Relaxed structures: Hf2ZrTaN4

In Hf2ZrTaN4, every Ta atom was replaced by V or W. Each began in the structure of Hf2ZrTaN4, and the atoms and the lattice relaxed within its symmetry.

Hf2ZrTaN4 (Pmm2), relaxed in PBEsol (our DFT code):
{"group": "Pmm2", "cell": {"a": 3.084, "b": 5.436, "c": 5.353}, "sites": [["Hf", "1a", 0, 0, 0.8319], ["Hf", "1d", 0.5, 0.5, 0.6659], ["N", "2g", 0, 0.2549, 0.4981], ["N", "2h", 0.5, 0.256, 0.0023], ["Ta", "1b", 0, 0.5, 0.169], ["Zr", "1c", 0.5, 0, 0.3325]]}

Hf2ZrTaN4 (Pmm2), relaxed in TM (VASP):
{"group": "Pmm2", "cell": {"a": 3.094, "b": 5.459, "c": 5.371}, "sites": [["Hf", "1a", 0, 0, 0.8318], ["Hf", "1d", 0.5, 0.5, 0.6659], ["N", "2g", 0, 0.255, 0.5002], ["N", "2h", 0.5, 0.2553, 0.0003], ["Ta", "1b", 0, 0.5, 0.1691], ["Zr", "1c", 0.5, 0, 0.3322]]}

Hf2ZrTaN4 (Pmm2), relaxed in r2SCAN+SOC (our DFT code):
{"group": "Pmm2", "cell": {"a": 3.099, "b": 5.477, "c": 5.378}, "sites": [["Hf", "1a", 0, 0, 0.8318], ["Hf", "1d", 0.5, 0.5, 0.6658], ["N", "2g", 0, 0.2552, 0.4989], ["N", "2h", 0.5, 0.2556, 0.0016], ["Ta", "1b", 0, 0.5, 0.1689], ["Zr", "1c", 0.5, 0, 0.3325]]}

Hf2ZrVN4 (Pmm2), relaxed in r2SCAN (our DFT code):
{"group": "Pmm2", "cell": {"a": 3.07, "b": 5.412, "c": 5.313}, "sites": [["Hf", "1a", 0, 0, 0.835], ["Hf", "1d", 0.5, 0.5, 0.6672], ["N", "2g", 0, 0.2565, 0.4986], ["N", "2h", 0.5, 0.2579, 0.0032], ["V", "1b", 0, 0.5, 0.1633], ["Zr", "1c", 0.5, 0, 0.3308]]}

Hf2ZrVN4 (Pmm2), relaxed in PBEsol (our DFT code):
{"group": "Pmm2", "cell": {"a": 3.053, "b": 5.367, "c": 5.278}, "sites": [["Hf", "1a", 0, 0, 0.8353], ["Hf", "1d", 0.5, 0.5, 0.6664], ["N", "2g", 0, 0.2571, 0.4961], ["N", "2h", 0.5, 0.2597, 0.005], ["V", "1b", 0, 0.5, 0.1648], ["Zr", "1c", 0.5, 0, 0.3313]]}

Hf2ZrVN4 (Pmm2), relaxed in TM (VASP):
{"group": "Pmm2", "cell": {"a": 3.063, "b": 5.398, "c": 5.302}, "sites": [["Hf", "1a", 0, 0, 0.8353], ["Hf", "1d", 0.5, 0.5, 0.6668], ["N", "2g", 0, 0.2566, 0.4991], ["N", "2h", 0.5, 0.2582, 0.0028], ["V", "1b", 0, 0.5, 0.1627], ["Zr", "1c", 0.5, 0, 0.3315]]}

Hf2ZrVN4 (Pmm2), relaxed in r2SCAN+SOC (our DFT code):
{"group": "Pmm2", "cell": {"a": 3.07, "b": 5.409, "c": 5.312}, "sites": [["Hf", "1a", 0, 0, 0.8352], ["Hf", "1d", 0.5, 0.5, 0.6671], ["N", "2g", 0, 0.2565, 0.4986], ["N", "2h", 0.5, 0.2579, 0.003], ["V", "1b", 0, 0.5, 0.1632], ["Zr", "1c", 0.5, 0, 0.3312]]}

Hf2ZrWN4 (Pmm2), relaxed in PBEsol (our DFT code):
{"group": "Pmm2", "cell": {"a": 3.04, "b": 5.509, "c": 5.272}, "sites": [["Hf", "1a", 0, 0, 0.8313], ["Hf", "1d", 0.5, 0.5, 0.6664], ["N", "2g", 0, 0.2581, 0.4951], ["N", "2h", 0.5, 0.26, 0.0058], ["W", "1b", 0, 0.5, 0.1671], ["Zr", "1c", 0.5, 0, 0.3331]]}

Hf2ZrWN4 (Pmm2), relaxed in TM (VASP):
{"group": "Pmm2", "cell": {"a": 3.051, "b": 5.537, "c": 5.291}, "sites": [["Hf", "1a", 0, 0, 0.8316], ["Hf", "1d", 0.5, 0.5, 0.6666], ["N", "2g", 0, 0.258, 0.4977], ["N", "2h", 0.5, 0.2588, 0.0033], ["W", "1b", 0, 0.5, 0.1667], ["Zr", "1c", 0.5, 0, 0.3331]]}

Hf2ZrWN4 (Pmm2), relaxed in r2SCAN+SOC (our DFT code):
{"group": "Pmm2", "cell": {"a": 3.053, "b": 5.556, "c": 5.298}, "sites": [["Hf", "1a", 0, 0, 0.8316], ["Hf", "1d", 0.5, 0.5, 0.6666], ["N", "2g", 0, 0.2584, 0.4964], ["N", "2h", 0.5, 0.2596, 0.0047], ["W", "1b", 0, 0.5, 0.1661], ["Zr", "1c", 0.5, 0, 0.3333]]}

Hf2ZrVN4 (Pmm2), held on the lattice of Hf2ZrTaN4, relaxed in r2SCAN (our DFT code):
{"group": "Pmm2", "cell": {"a": 3.099, "b": 5.48, "c": 5.38}, "sites": [["Hf", "1a", 0, 0, 0.8352], ["Hf", "1d", 0.5, 0.5, 0.6673], ["N", "2g", 0, 0.2559, 0.5002], ["N", "2h", 0.5, 0.257, 0.0022], ["V", "1b", 0, 0.5, 0.1621], ["Zr", "1c", 0.5, 0, 0.3305]]}

Hf2ZrVN4 (Pmm2), held on the lattice of Hf2ZrTaN4, relaxed in PBEsol (our DFT code):
{"group": "Pmm2", "cell": {"a": 3.084, "b": 5.436, "c": 5.353}, "sites": [["Hf", "1a", 0, 0, 0.8355], ["Hf", "1d", 0.5, 0.5, 0.6665], ["N", "2g", 0, 0.2567, 0.4974], ["N", "2h", 0.5, 0.2589, 0.0042], ["V", "1b", 0, 0.5, 0.1638], ["Zr", "1c", 0.5, 0, 0.3311]]}

Hf2ZrVN4 (Pmm2), held on the lattice of Hf2ZrTaN4, relaxed in TM (VASP):
{"group": "Pmm2", "cell": {"a": 3.094, "b": 5.459, "c": 5.371}, "sites": [["Hf", "1a", 0, 0, 0.8352], ["Hf", "1d", 0.5, 0.5, 0.667], ["N", "2g", 0, 0.2563, 0.5004], ["N", "2h", 0.5, 0.2574, 0.0017], ["V", "1b", 0, 0.5, 0.1626], ["Zr", "1c", 0.5, 0, 0.3309]]}

Hf2ZrVN4 (Pmm2), held on the lattice of Hf2ZrTaN4, relaxed in r2SCAN+SOC (our DFT code):
{"group": "Pmm2", "cell": {"a": 3.099, "b": 5.477, "c": 5.378}, "sites": [["Hf", "1a", 0, 0, 0.8355], ["Hf", "1d", 0.5, 0.5, 0.6672], ["N", "2g", 0, 0.256, 0.5002], ["N", "2h", 0.5, 0.257, 0.002], ["V", "1b", 0, 0.5, 0.1619], ["Zr", "1c", 0.5, 0, 0.3309]]}
